Relaxed structures: In7P2As2Sb3

In In7P2As2Sb3, every In atom was replaced by Al or Ga. Each began in the structure of In7P2As2Sb3, and the atoms and the lattice relaxed within its symmetry.

In7P2As2Sb3 (R3m), relaxed in PBE0 (our DFT code):
{"group": "R3m", "cell": {"a": 4.403, "c": 75.631}, "sites": [["As", "3a", 0, 0, 0.1442], ["As", "3a", 0, 0, 0.4315], ["In", "3a", 0, 0, 0.1092], ["In", "3a", 0, 0, 0.2505], ["In", "3a", 0, 0, 0.3966], ["In", "3a", 0, 0, 0.5325], ["In", "3a", 0, 0, 0.6788], ["In", "3a", 0, 0, 0.8219], ["In", "3a", 0, 0, 0.9609], ["P", "3a", 0, 0, 0.2842], ["P", "3a", 0, 0, 0.8558], ["Sb", "3a", 0, 0, 0.5697], ["Sb", "3a", 0, 0, 0.716], ["Sb", "3a", 0, 0, 0.9982]]}

In7P2As2Sb3 (R3m), relaxed in PBEsol+D3 (SIESTA):
{"group": "R3m", "cell": {"a": 4.385, "c": 75.241}, "sites": [["As", "3a", 0, 0, 0.1444], ["As", "3a", 0, 0, 0.4318], ["In", "3a", 0, 0, 0.1094], ["In", "3a", 0, 0, 0.2504], ["In", "3a", 0, 0, 0.397], ["In", "3a", 0, 0, 0.5322], ["In", "3a", 0, 0, 0.6789], ["In", "3a", 0, 0, 0.822], ["In", "3a", 0, 0, 0.9603], ["P", "3a", 0, 0, 0.2842], ["P", "3a", 0, 0, 0.856], ["Sb", "3a", 0, 0, 0.5695], ["Sb", "3a", 0, 0, 0.7159], ["Sb", "3a", 0, 0, 0.9978]]}

Al7P2As2Sb3 (R3m), relaxed in PBE0 (our DFT code):
{"group": "R3m", "cell": {"a": 4.117, "c": 70.893}, "sites": [["Al", "3a", 0, 0, 0.0397], ["Al", "3a", 0, 0, 0.1779], ["Al", "3a", 0, 0, 0.3211], ["Al", "3a", 0, 0, 0.4681], ["Al", "3a", 0, 0, 0.6027], ["Al", "3a", 0, 0, 0.7495], ["Al", "3a", 0, 0, 0.8904], ["As", "3a", 0, 0, 0.568], ["As", "3a", 0, 0, 0.8556], ["P", "3a", 0, 0, 0.1444], ["P", "3a", 0, 0, 0.716], ["Sb", "3a", 0, 0, 0.0022], ["Sb", "3a", 0, 0, 0.2838], ["Sb", "3a", 0, 0, 0.4306]]}

Al7P2As2Sb3 (R3m), relaxed in HSE06 (our DFT code):
{"group": "R3m", "cell": {"a": 4.119, "c": 70.914}, "sites": [["Al", "3a", 0, 0, 0.0397], ["Al", "3a", 0, 0, 0.1779], ["Al", "3a", 0, 0, 0.3211], ["Al", "3a", 0, 0, 0.4681], ["Al", "3a", 0, 0, 0.6027], ["Al", "3a", 0, 0, 0.7495], ["Al", "3a", 0, 0, 0.8904], ["As", "3a", 0, 0, 0.568], ["As", "3a", 0, 0, 0.8556], ["P", "3a", 0, 0, 0.1444], ["P", "3a", 0, 0, 0.716], ["Sb", "3a", 0, 0, 0.0022], ["Sb", "3a", 0, 0, 0.2838], ["Sb", "3a", 0, 0, 0.4306]]}

Ga7P2As2Sb3 (R3m), relaxed in PBE0 (our DFT code):
{"group": "R3m", "cell": {"a": 4.108, "c": 70.626}, "sites": [["As", "3a", 0, 0, 0.1442], ["As", "3a", 0, 0, 0.4315], ["Ga", "3a", 0, 0, 0.1093], ["Ga", "3a", 0, 0, 0.2505], ["Ga", "3a", 0, 0, 0.3968], ["Ga", "3a", 0, 0, 0.5323], ["Ga", "3a", 0, 0, 0.6789], ["Ga", "3a", 0, 0, 0.822], ["Ga", "3a", 0, 0, 0.9607], ["P", "3a", 0, 0, 0.284], ["P", "3a", 0, 0, 0.8556], ["Sb", "3a", 0, 0, 0.5698], ["Sb", "3a", 0, 0, 0.7161], ["Sb", "3a", 0, 0, 0.9982]]}

Ga7P2As2Sb3 (R3m), relaxed in HSE06 (our DFT code):
{"group": "R3m", "cell": {"a": 4.114, "c": 70.679}, "sites": [["As", "3a", 0, 0, 0.5685], ["As", "3a", 0, 0, 0.8558], ["Ga", "3a", 0, 0, 0.0393], ["Ga", "3a", 0, 0, 0.178], ["Ga", "3a", 0, 0, 0.3211], ["Ga", "3a", 0, 0, 0.4677], ["Ga", "3a", 0, 0, 0.6032], ["Ga", "3a", 0, 0, 0.7495], ["Ga", "3a", 0, 0, 0.8907], ["P", "3a", 0, 0, 0.1444], ["P", "3a", 0, 0, 0.716], ["Sb", "3a", 0, 0, 0.0018], ["Sb", "3a", 0, 0, 0.2838], ["Sb", "3a", 0, 0, 0.4302]]}

Ga7P2As2Sb3 (R3m), relaxed in PBEsol+D3 (SIESTA):
{"group": "R3m", "cell": {"a": 4.099, "c": 70.318}, "sites": [["As", "3a", 0, 0, 0.1445], ["As", "3a", 0, 0, 0.4319], ["Ga", "3a", 0, 0, 0.1096], ["Ga", "3a", 0, 0, 0.2504], ["Ga", "3a", 0, 0, 0.3972], ["Ga", "3a", 0, 0, 0.532], ["Ga", "3a", 0, 0, 0.6789], ["Ga", "3a", 0, 0, 0.8222], ["Ga", "3a", 0, 0, 0.9601], ["P", "3a", 0, 0, 0.2839], ["P", "3a", 0, 0, 0.8558], ["Sb", "3a", 0, 0, 0.5696], ["Sb", "3a", 0, 0, 0.7161], ["Sb", "3a", 0, 0, 0.9978]]}

Ga7P2As2Sb3 (R3m), held on the lattice of In7P2As2Sb3, relaxed in HSE06 (our DFT code):
{"group": "R3m", "cell": {"a": 4.409, "c": 75.74}, "sites": [["As", "3a", 0, 0, 0.1441], ["As", "3a", 0, 0, 0.4313], ["Ga", "3a", 0, 0, 0.1094], ["Ga", "3a", 0, 0, 0.2503], ["Ga", "3a", 0, 0, 0.3968], ["Ga", "3a", 0, 0, 0.5324], ["Ga", "3a", 0, 0, 0.6788], ["Ga", "3a", 0, 0, 0.8221], ["Ga", "3a", 0, 0, 0.9606], ["P", "3a", 0, 0, 0.2834], ["P", "3a", 0, 0, 0.8552], ["Sb", "3a", 0, 0, 0.5703], ["Sb", "3a", 0, 0, 0.7165], ["Sb", "3a", 0, 0, 0.9987]]}
